Computed properties of Y2LuScO6 (P-6m2)

The starting structure is that of YScO3 (P6_3/mmc), with 1/2 of the Sc replaced by Lu in one ordered arrangement.

We optimised the atoms and lattice with plane-wave PBEsol in VASP, keeping the symmetry. We then ran the hybrid HSE06 (VASP) on the result. For comparison we relaxed it with the machine-learned potential SevenNet-l3i5 and SCAN (GPAW).

Computing times, on virtual CPUs of a shared server
Method | k-points | One run
PBEsol (VASP) | 8×8×2 | not given
SCAN (GPAW) | 8×8×2 | 16 min on 8 CPUs
HSE06 (VASP) | 4×4×1 | not given
SevenNet-l3i5 | n/a | under 1 s on 1 CPU
One run is the wall time to compute the 10-atom cell from scratch, at fixed geometry with those k-points, plus any analysis of its bands, orbitals and charges, which differs between methods.

The HSE06 k-mesh misses a band edge, which was reached by a step of 0.54 eV along the PBEsol bands.

The crystal is hexagonal, P-6m2 (No. 187), with a = 3.599 Å, c = 12.377 Å. Its sites are O 2i (2/3, 1/3, 0.3237), 1b (0, 0, 1/2), 1a (0, 0, 0), 2h (1/3, 2/3, 0.1647); Sc 1c (1/3, 2/3, 0); Y 2g (0, 0, 0.2430); Lu 1f (2/3, 1/3, 1/2). Y has 6 O at 2.29 to 2.31 Å; Lu has 5 O at 2.08 to 2.18 Å; Sc has 5 O at 2.04 to 2.08 Å.

Property | Method and value
Band gap (eV) | PBEsol gives 3.03, HSE06 gives 4.88, SCAN gives 3.51
Formation energy (eV/atom) | PBEsol gives −3.615, SevenNet-l3i5 gives −3.540
Volume per atom (Å³) | PBEsol gives 13.89, SevenNet-l3i5 gives 14.36, SCAN gives 13.97
Mean static permittivity | PBEsol gives 33.1
Bulk modulus (GPa) | PBEsol gives 156, SevenNet-l3i5 gives 146
Harmonic-mean electron mass (m_e) | PBEsol gives 0.926, SCAN gives 0.927
Harmonic-mean hole mass (m_e) | PBEsol gives 1.03, SCAN gives 1.12

In PBEsol the gap is indirect; the valence edge is mainly O p; the conduction edge is mainly Sc d.

At 0 K, PBEsol finds no imaginary vibration at the zone centre, though SevenNet-l3i5 finds it unstable, with imaginary vibration in a supercell of 40 atoms (down to 75i cm⁻¹).